Relaxed structures: RbLaS2

Films of RbLaS2 with (11-20) faces were cut to different thicknesses. Each has the bulk's composition, and bare surfaces. The in-plane lattice was held at the bulk's, and all atoms relaxed.

The (11-20) surface of RbLaS2 (R-3m), 8.5 Å film, relaxed in PBEsol (GPAW):
16
Lattice="7.932 0 0 -2.2941 7.0235 0 0 0 19.4008" pbc="T T F"
Rb -1.147 3.512 6.418
S 1.842 1.731 6.568
S 3.796 5.292 6.568
La 3.966 0 6.79
La 2.819 3.512 8.453
Rb 0 0 8.588
S 5.049 1.664 8.633
S 0.588 5.36 8.633
S 1.736 1.848 10.768
Rb -1.147 3.512 10.813
S 3.902 5.175 10.768
La 3.966 0 10.947
La 2.819 3.512 12.611
S 4.943 1.781 12.833
S 0.695 5.243 12.833
Rb 0 0 12.983

The (11-20) surface of RbLaS2 (R-3m), 8.5 Å film, relaxed in optB88-vdW (CP2K):
16
Lattice="8.0134 0.0002 0 -2.3175 7.095 0 0 0 19.4008" pbc="T T F"
Rb -1.159 3.548 6.35
S 1.846 1.744 6.514
S 3.85 5.351 6.514
La 4.007 0 6.777
La 2.848 3.548 8.418
Rb 0 0 8.584
S 5.118 1.691 8.63
S 0.578 5.404 8.63
S 1.737 1.857 10.77
Rb -1.159 3.548 10.817
S 3.959 5.239 10.77
La 4.007 0 10.983
La 2.848 3.548 12.624
S 5.009 1.803 12.886
S 0.687 5.292 12.886
Rb 0 0 13.051
